Hexagonal PbGe5 from first principles

This crystal was built from SnGe5 (P63mc; itself made from Ge by substitution) by replacing Sn by Pb.

How was it computed?
We optimised the atoms and lattice with plane-wave r2SCAN, keeping the symmetry. For comparison we relaxed it with PBEsol.

Computing times, on virtual CPUs of a shared AMD EPYC server
Method | k-points | One run
r2SCAN | 9×9×2 | 2 min on 1 CPU
PBEsol | 9×9×2 | 93 s on 1 CPU
r2SCAN+SOC | 9×9×2 | 3.5 min on 2 CPUs
HSEsol | 5×5×1 | 85 s on 2 CPUs
HSE06 | 9×9×2 | 3 min on 12 CPUs
One run is the wall time to compute the 12-atom cell from scratch, at fixed geometry with those k-points, plus any analysis of its bands, orbitals and charges, which differs between methods.

For the thermal conductivity, force constants were fitted to randomly displaced supercells, with k-meshes of their own, for the phonons' Boltzmann equation with three-phonon, four-phonon and isotope scattering. The crystal is perfect, ordered and at its 0 K volume, and conduction and scattering by electrons are left out. With r2SCAN or PBEsol, half of about 90 measured crystals came within a fifth and nine in ten within a factor of 2, not counting the softest and most anharmonic, for which no value is given. Where a gap was too narrow for Born charges, long-range dipole forces are left out, which in tests changed a value by up to about 10%. A random alloy can conduct several times less than an ordered one, and tens of times less if its masses differ widely.

Where are the atoms?
data_PbGe5
_symmetry_space_group_name_H-M 'P63mc'
_symmetry_Int_Tables_number 186
_cell_length_a 4.139
_cell_length_b 4.139
_cell_length_c 20.736
_cell_angle_alpha 90
_cell_angle_beta 90
_cell_angle_gamma 120
loop_
_atom_site_label
_atom_site_fract_x
_atom_site_fract_y
_atom_site_fract_z
Ge1 0.3333 0.6667 0.1922
Ge2 0.6667 0.3333 0.1547
Ge3 0.3333 0.6667 0.3121
Ge4 0.6667 0.3333 0.3498
Ge5 0.6667 0.3333 0.4684
Pb1 0.6667 0.3333 0.0227

What is known of its stability?
At 0 K, r2SCAN finds no imaginary vibration at the zone centre, though PBEsol finds a vibration that is very soft or unstable. In r2SCAN it is unstable against its elements.

What does the calculation predict?
Property | r2SCAN | PBEsol
Formation energy (eV/atom) | 0.157 | 0.165
Volume per atom (Å³) | 25.64 | 25.50
Mean lattice thermal conductivity at 300 K (W/(m K)) | 10.0 | n/a
Bulk modulus (GPa) | n/a | 56

It has no band gap in r2SCAN, and the states at the Fermi level are mainly Ge p and Ge s. It has none in HSE06 either.